Relaxed structures: Nb3CrC4

In Nb3CrC4, every Cr atom was replaced by Ti, Zr, Hf or Ta. Each began in the structure of Nb3CrC4, and the atoms and the lattice relaxed within its symmetry.

Nb3CrC4 (Pm-3m), spin-polarized, relaxed in LDA (our DFT code):
{"group": "Pm-3m", "cell": {"a": 4.359}, "sites": [["C", "1b", 0.5, 0.5, 0.5], ["C", "3d", 0, 0, 0.5], ["Cr", "1a", 0, 0, 0], ["Nb", "3c", 0, 0.5, 0.5]]}

Nb3CrC4 (Pm-3m), spin-polarized, relaxed in SCAN+rVV10 (VASP):
{"group": "Pm-3m", "cell": {"a": 4.416}, "sites": [["C", "1b", 0.5, 0.5, 0.5], ["C", "3d", 0, 0, 0.5], ["Cr", "1a", 0, 0, 0], ["Nb", "3c", 0, 0.5, 0.5]]}

Nb3CrC4 (Pm-3m), spin-polarized, relaxed in rSCAN (VASP):
{"group": "Pm-3m", "cell": {"a": 4.444}, "sites": [["C", "1b", 0.5, 0.5, 0.5], ["C", "3d", 0, 0, 0.5], ["Cr", "1a", 0, 0, 0], ["Nb", "3c", 0, 0.5, 0.5]]}

TiNb3C4 (Pm-3m), relaxed in r2SCAN (our DFT code):
{"group": "Pm-3m", "cell": {"a": 4.448}, "sites": [["C", "1b", 0.5, 0.5, 0.5], ["C", "3d", 0, 0, 0.5], ["Nb", "3c", 0, 0.5, 0.5], ["Ti", "1a", 0, 0, 0]]}

TiNb3C4 (Pm-3m), relaxed in LDA (our DFT code):
{"group": "Pm-3m", "cell": {"a": 4.391}, "sites": [["C", "1b", 0.5, 0.5, 0.5], ["C", "3d", 0, 0, 0.5], ["Nb", "3c", 0, 0.5, 0.5], ["Ti", "1a", 0, 0, 0]]}

TiNb3C4 (Pm-3m), relaxed in SCAN+rVV10 (VASP):
{"group": "Pm-3m", "cell": {"a": 4.436}, "sites": [["C", "1b", 0.5, 0.5, 0.5], ["C", "3d", 0, 0, 0.5], ["Nb", "3c", 0, 0.5, 0.5], ["Ti", "1a", 0, 0, 0]]}

TiNb3C4 (Pm-3m), relaxed in rSCAN (VASP):
{"group": "Pm-3m", "cell": {"a": 4.461}, "sites": [["C", "1b", 0.5, 0.5, 0.5], ["C", "3d", 0, 0, 0.5], ["Nb", "3c", 0, 0.5, 0.5], ["Ti", "1a", 0, 0, 0]]}

TiNb3C4 (Pm-3m), relaxed in HSE06 (our DFT code):
{"group": "Pm-3m", "cell": {"a": 4.421}, "sites": [["C", "1b", 0.5, 0.5, 0.5], ["C", "3d", 0, 0, 0.5], ["Nb", "3c", 0, 0.5, 0.5], ["Ti", "1a", 0, 0, 0]]}

ZrNb3C4 (Pm-3m), relaxed in r2SCAN (our DFT code):
{"group": "Pm-3m", "cell": {"a": 4.534}, "sites": [["C", "1b", 0.5, 0.5, 0.5], ["C", "3d", 0, 0, 0.5], ["Nb", "3c", 0, 0.5, 0.5], ["Zr", "1a", 0, 0, 0]]}

ZrNb3C4 (Pm-3m), relaxed in LDA (our DFT code):
{"group": "Pm-3m", "cell": {"a": 4.475}, "sites": [["C", "1b", 0.5, 0.5, 0.5], ["C", "3d", 0, 0, 0.5], ["Nb", "3c", 0, 0.5, 0.5], ["Zr", "1a", 0, 0, 0]]}

ZrNb3C4 (Pm-3m), relaxed in SCAN+rVV10 (VASP):
{"group": "Pm-3m", "cell": {"a": 4.521}, "sites": [["C", "1b", 0.5, 0.5, 0.5], ["C", "3d", 0, 0, 0.5], ["Nb", "3c", 0, 0.5, 0.5], ["Zr", "1a", 0, 0, 0]]}

ZrNb3C4 (Pm-3m), relaxed in rSCAN (VASP):
{"group": "Pm-3m", "cell": {"a": 4.544}, "sites": [["C", "1b", 0.5, 0.5, 0.5], ["C", "3d", 0, 0, 0.5], ["Nb", "3c", 0, 0.5, 0.5], ["Zr", "1a", 0, 0, 0]]}

HfNb3C4 (Pm-3m), relaxed in SCAN+rVV10 (VASP):
{"group": "Pm-3m", "cell": {"a": 4.499}, "sites": [["C", "1b", 0.5, 0.5, 0.5], ["C", "3d", 0, 0, 0.5], ["Hf", "1a", 0, 0, 0], ["Nb", "3c", 0, 0.5, 0.5]]}

HfNb3C4 (Pm-3m), relaxed in HSE06 (our DFT code):
{"group": "Pm-3m", "cell": {"a": 4.495}, "sites": [["C", "1b", 0.5, 0.5, 0.5], ["C", "3d", 0, 0, 0.5], ["Hf", "1a", 0, 0, 0], ["Nb", "3c", 0, 0.5, 0.5]]}

TaNb3C4 (Pm-3m), relaxed in SCAN+rVV10 (VASP):
{"group": "Pm-3m", "cell": {"a": 4.462}, "sites": [["C", "1b", 0.5, 0.5, 0.5], ["C", "3d", 0, 0, 0.5], ["Nb", "3c", 0, 0.5, 0.5], ["Ta", "1a", 0, 0, 0]]}

TaNb3C4 (Pm-3m), relaxed in rSCAN (VASP):
{"group": "Pm-3m", "cell": {"a": 4.491}, "sites": [["C", "1b", 0.5, 0.5, 0.5], ["C", "3d", 0, 0, 0.5], ["Nb", "3c", 0, 0.5, 0.5], ["Ta", "1a", 0, 0, 0]]}

TaNb3C4 (Pm-3m), relaxed in HSE06 (our DFT code):
{"group": "Pm-3m", "cell": {"a": 4.451}, "sites": [["C", "1b", 0.5, 0.5, 0.5], ["C", "3d", 0, 0, 0.5], ["Nb", "3c", 0, 0.5, 0.5], ["Ta", "1a", 0, 0, 0]]}

TiNb3C4 (Pm-3m), held on the lattice of Nb3CrC4, relaxed in r2SCAN (our DFT code):
{"group": "Pm-3m", "cell": {"a": 4.43}, "sites": [["C", "1b", 0.5, 0.5, 0.5], ["C", "3d", 0, 0, 0.5], ["Nb", "3c", 0, 0.5, 0.5], ["Ti", "1a", 0, 0, 0]]}

TiNb3C4 (Pm-3m), held on the lattice of Nb3CrC4, relaxed in PBEsol (VASP):
{"group": "Pm-3m", "cell": {"a": 4.386}, "sites": [["C", "1b", 0.5, 0.5, 0.5], ["C", "3d", 0, 0, 0.5], ["Nb", "3c", 0, 0.5, 0.5], ["Ti", "1a", 0, 0, 0]]}

TiNb3C4 (Pm-3m), held on the lattice of Nb3CrC4, relaxed in LDA (our DFT code):
{"group": "Pm-3m", "cell": {"a": 4.359}, "sites": [["C", "1b", 0.5, 0.5, 0.5], ["C", "3d", 0, 0, 0.5], ["Nb", "3c", 0, 0.5, 0.5], ["Ti", "1a", 0, 0, 0]]}

TiNb3C4 (Pm-3m), held on the lattice of Nb3CrC4, relaxed in SCAN+rVV10 (VASP):
{"group": "Pm-3m", "cell": {"a": 4.416}, "sites": [["C", "1b", 0.5, 0.5, 0.5], ["C", "3d", 0, 0, 0.5], ["Nb", "3c", 0, 0.5, 0.5], ["Ti", "1a", 0, 0, 0]]}

TiNb3C4 (Pm-3m), held on the lattice of Nb3CrC4, relaxed in rSCAN (VASP):
{"group": "Pm-3m", "cell": {"a": 4.444}, "sites": [["C", "1b", 0.5, 0.5, 0.5], ["C", "3d", 0, 0, 0.5], ["Nb", "3c", 0, 0.5, 0.5], ["Ti", "1a", 0, 0, 0]]}

TiNb3C4 (Pm-3m), held on the lattice of Nb3CrC4, relaxed in HSE06 (our DFT code):
{"group": "Pm-3m", "cell": {"a": 4.409}, "sites": [["C", "1b", 0.5, 0.5, 0.5], ["C", "3d", 0, 0, 0.5], ["Nb", "3c", 0, 0.5, 0.5], ["Ti", "1a", 0, 0, 0]]}
